Relaxed structures: Sr2HfTiO6

Biaxial strain was applied to Sr2HfTiO6 in the (111) plane. Positive strain is tensile. The atoms and the rest of the lattice relaxed, so that the only stress is the imposed one.

Sr2HfTiO6 (Fm-3m), +0.8% biaxial strain in the (111) plane, relaxed in PBE (VASP):
{"group": "R-3m", "cell": {"a": 5.756, "c": 13.908}, "sites": [["Hf", "3b", 0, 0, 0.5], ["O", "18h", 0.0082, 0.5041, 0.7482], ["Sr", "6c", 0, 0, 0.2493], ["Ti", "3a", 0, 0, 0]]}

Sr2HfTiO6 (Fm-3m), +1.6% biaxial strain in the (111) plane, relaxed in PBE (VASP):
{"group": "R-3m", "cell": {"a": 5.802, "c": 13.832}, "sites": [["Hf", "3b", 0, 0, 0.5], ["O", "18h", 0.0084, 0.5042, 0.7484], ["Sr", "6c", 0, 0, 0.2486], ["Ti", "3a", 0, 0, 0]]}

Sr2HfTiO6 (Fm-3m), +2.4% biaxial strain in the (111) plane, relaxed in PBE (VASP):
{"group": "R-3m", "cell": {"a": 5.848, "c": 13.761}, "sites": [["Hf", "3b", 0, 0, 0.5], ["O", "18h", 0.0086, 0.5043, 0.7485], ["Sr", "6c", 0, 0, 0.248], ["Ti", "3a", 0, 0, 0]]}

Sr2HfTiO6 (Fm-3m), +2.4% biaxial strain in the (111) plane, other dimensions held, relaxed in PBE (VASP):
{"group": "R-3m", "cell": {"a": 5.848, "c": 13.988}, "sites": [["Hf", "3b", 0, 0, 0.5], ["O", "18h", 0.0083, 0.5041, 0.7484], ["Sr", "6c", 0, 0, 0.2485], ["Ti", "3a", 0, 0, 0]]}
